Relaxed structures: TaNb2N3

Biaxial strain was applied to TaNb2N3 in the (001) plane. Positive strain is tensile. Indices refer to the conventional cell of the ordered crystal (Cm). On the hexagonal axes of the simpler crystal in which Nb and Ta aren't told apart, (001) is of the type {10-11}. The atoms and the rest of the lattice relaxed, so that the only stress is the imposed one.

TaNb2N3 (Cm), -1.5% biaxial strain in the (001) plane, relaxed in PBE (VASP):
{"group": "Cm", "cell": {"a": 7.604, "b": 2.913, "c": 5.928, "beta": 101.89}, "sites": [["N", "2a", 0.1114, 0, 0.7759], ["N", "2a", 0.2774, 0.5, 0.4437], ["N", "2a", 0.4449, 0, 0.1135], ["Nb", "2a", 0.2221, 0.5, 0.0545], ["Nb", "2a", 0.3892, 0, 0.7227], ["Ta", "2a", 0.0551, 0, 0.3896]]}

TaNb2N3 (Cm), +1.5% biaxial strain in the (001) plane, relaxed in PBE (VASP):
{"group": "Cm", "cell": {"a": 7.835, "b": 3.002, "c": 5.836, "beta": 102.42}, "sites": [["N", "2a", 0.1113, 0, 0.7762], ["N", "2a", 0.2771, 0.5, 0.444], ["N", "2a", 0.4449, 0, 0.1138], ["Nb", "2a", 0.2222, 0.5, 0.0541], ["Nb", "2a", 0.3893, 0, 0.7225], ["Ta", "2a", 0.0553, 0, 0.3893]]}

TaNb2N3 (Cm), +3% biaxial strain in the (001) plane, relaxed in PBE (VASP):
{"group": "Cm", "cell": {"a": 7.951, "b": 3.046, "c": 5.795, "beta": 102.71}, "sites": [["N", "2a", 0.1114, 0, 0.7765], ["N", "2a", 0.2771, 0.5, 0.4444], ["N", "2a", 0.445, 0, 0.1142], ["Nb", "2a", 0.2221, 0.5, 0.0538], ["Nb", "2a", 0.3892, 0, 0.7222], ["Ta", "2a", 0.0552, 0, 0.3889]]}

TaNb2N3 (Cm), +3% biaxial strain in the (001) plane, other dimensions held, relaxed in PBE (VASP):
{"group": "Cm", "cell": {"a": 7.951, "b": 3.046, "c": 5.888, "beta": 102.5}, "sites": [["N", "2a", 0.1113, 0, 0.7759], ["N", "2a", 0.2771, 0.5, 0.444], ["N", "2a", 0.4451, 0, 0.1141], ["Nb", "2a", 0.2221, 0.5, 0.0542], ["Nb", "2a", 0.3892, 0, 0.7225], ["Ta", "2a", 0.0552, 0, 0.3894]]}
